Trigonal Pd2AuSn4 from first principles

The starting structure is a calculated one from the Alexandria database (agm002179960).

Structure relaxed by r2SCAN in our DFT code. Relaxed separately: PBEsol (our DFT code) and the machine-learned potential PET-OMat-S.

Computing times, on virtual CPUs of a shared AMD EPYC server
Method | k-points | One run
r2SCAN (our DFT code) | 10×10×10 | 99 s on 1 CPU
r2SCAN (VASP) | 10×10×10 | not given
PBEsol (our DFT code) | 10×10×10 | 56 s on 1 CPU
r2SCAN+SOC (our DFT code) | 10×10×10 | 93 s on 4 CPUs
HSE06 (our DFT code) | 10×10×10 | 66 s on 16 CPUs
PET-OMat-S | n/a | under 1 s on 1 CPU
One run is the wall time to compute the 7-atom cell from scratch, at fixed geometry with those k-points, plus any analysis of its bands, orbitals and charges, which differs between methods.

The density of states is a broadened average over interpolated bands, and can be 20% or more from the value at the Fermi level itself.

The crystal is trigonal (R-3m). Its primitive cell in JSON:
{"lattice_angstrom": [[-2.1843, 3.7833, 0.0], [2.1843, 3.7833, 0.0], [-2.1843, -1.2611, -9.2978]], "species": ["Pd", "Pd", "Sn", "Sn", "Sn", "Sn", "Au"], "fractional": [[0.0993, 0.8014, 0.7021], [0.9007, 0.1986, 0.2979], [0.1994, 0.6012, 0.4017], [0.8006, 0.3988, 0.5983], [0.3849, 0.2302, 0.8453], [0.6151, 0.7698, 0.1547], [0.0, 0.0, 0.0]]}

Formation energy (eV/atom): r2SCAN gives −0.340, PBEsol gives −0.415, PET-OMat-S gives −0.377
Volume per atom (Å³): r2SCAN gives 21.95, PBEsol gives 21.56, PET-OMat-S gives 22.64
Bulk modulus (GPa): PBEsol gives 98, PET-OMat-S gives 78
Density of states at E_F (states/eV per atom): r2SCAN gives 0.33, PBEsol gives 0.34
Shear modulus (GPa): PBEsol gives 27, PET-OMat-S gives 21
Debye temperature from elasticity (K): PBEsol gives 202, PET-OMat-S gives 177
Highest phonon at Γ (cm⁻¹): PBEsol gives 180, PET-OMat-S gives 161

It has no band gap in r2SCAN. It has none in HSE06 either.

At 0 K, PBEsol finds no imaginary vibration at the zone centre.